Crystal record: MgAl2Te4 (Ama2)

This crystal was built from MgGa2Te4 (I-42m) by rearranging the Mg and Ga atoms into a pattern of space group Ama2, then replacing Ga by Al.

Method
VASP relaxed the cell in r2SCAN, with PBE PAW potentials (Mg, Al, Te), a 450 eV cutoff, Gaussian smearing of 0.02 eV. That geometry also served for the hybrid HSE06 (VASP). A copy was also relaxed with PBEsol (VASP).

Computing times, on virtual CPUs of a shared AMD EPYC server
Method | k-points | One run
r2SCAN (VASP) | 4×4×3 | 4.9 min on 2 CPUs
PBEsol (VASP) | 4×4×3 | 3.9 min on 1 CPU
v2-sregTM (VASP) | 4×4×3 | 4.5 min on 1 CPU
HSE06 (VASP) | 2×2×2 | 2.5 min on 6 CPUs
sX-LDA (VASP) | 2×2×2 | 4.6 min on 6 CPUs
One run is the wall time to compute the 14-atom cell from scratch, at fixed geometry with those k-points, plus any analysis of its bands, orbitals and charges, which differs between methods.

Spin-orbit coupling is left out of the properties listed below, though the crystal holds Te.

Structure
data_MgAl2Te4
_symmetry_space_group_name_H-M 'Ama2'
_symmetry_Int_Tables_number 40
_cell_length_a 8.728
_cell_length_b 8.769
_cell_length_c 12.042
_cell_angle_alpha 90
_cell_angle_beta 90
_cell_angle_gamma 90
loop_
_atom_site_label
_atom_site_fract_x
_atom_site_fract_y
_atom_site_fract_z
Al1 0.25 0.2324 0.749
Mg1 0 0 0.506
Al2 0 0 0.9931
Te1 0.25 0.482 0.1401
Te2 0.75 0.0039 0.1283
Te3 0.0052 0.2559 0.3668

Mg has 4 Te at 2.72 to 2.80 Å; Al has 4 Te at 2.56 to 2.73 Å.

Properties
Property | Method and value
Band gap (eV) | r2SCAN gives 1.41, HSE06 gives 1.73, PBEsol gives 1.02
Formation energy (eV/atom) | r2SCAN gives −0.682, PBEsol gives −0.488
Volume per atom (Å³) | r2SCAN gives 32.92, PBEsol gives 31.87
Bulk modulus (GPa) | r2SCAN gives 30, PBEsol gives 28
Harmonic-mean electron mass (m_e) | r2SCAN gives 0.219
Harmonic-mean hole mass (m_e) | r2SCAN gives 0.63

In r2SCAN the gap is direct; the valence edge is mainly Te p; the conduction edge is mainly Al s and Te s.

Stability
At 0 K, PBEsol finds no imaginary vibration at the zone centre.